Relaxed structures: LiFeP

Films of LiFeP with (100) faces were cut to different thicknesses. Each has the bulk's composition, and bare surfaces. The in-plane lattice was held at the bulk's, and all atoms relaxed.

The (100) surface of LiFeP (P4/nmm), 3.7 Å film, relaxed in PBEsol (GPAW) (doubtful):
6
Lattice="3.6602 0 0 0 5.8669 0 0 0 14.8301" pbc="T T F"
Li 0 3.813 6.438
Fe 1.83 0.168 6.582
P 0 1.268 6.646
P 1.83 4.599 8.184
Fe 0 5.699 8.248
Li 1.83 2.054 8.392

The (100) surface of LiFeP (P4/nmm), 9.2 Å film, relaxed in PBEsol (GPAW) (doubtful):
15
Lattice="3.6602 0 0 0 5.8669 0 0 0 20.3205" pbc="T T F"
P 0 1.19 6.489
Li 0 3.798 6.493
Fe 1.83 0.103 6.574
Fe 0 0.002 8.326
P 1.83 4.632 8.307
Li 1.83 2.034 8.356
P 0 1.199 10.16
Li 0 3.83 10.16
Fe 1.83 5.841 10.16
Fe 0 0.002 11.995
Li 1.83 2.034 11.964
P 1.83 4.632 12.014
Fe 1.83 0.103 13.746
P 0 1.19 13.832
Li 0 3.798 13.827
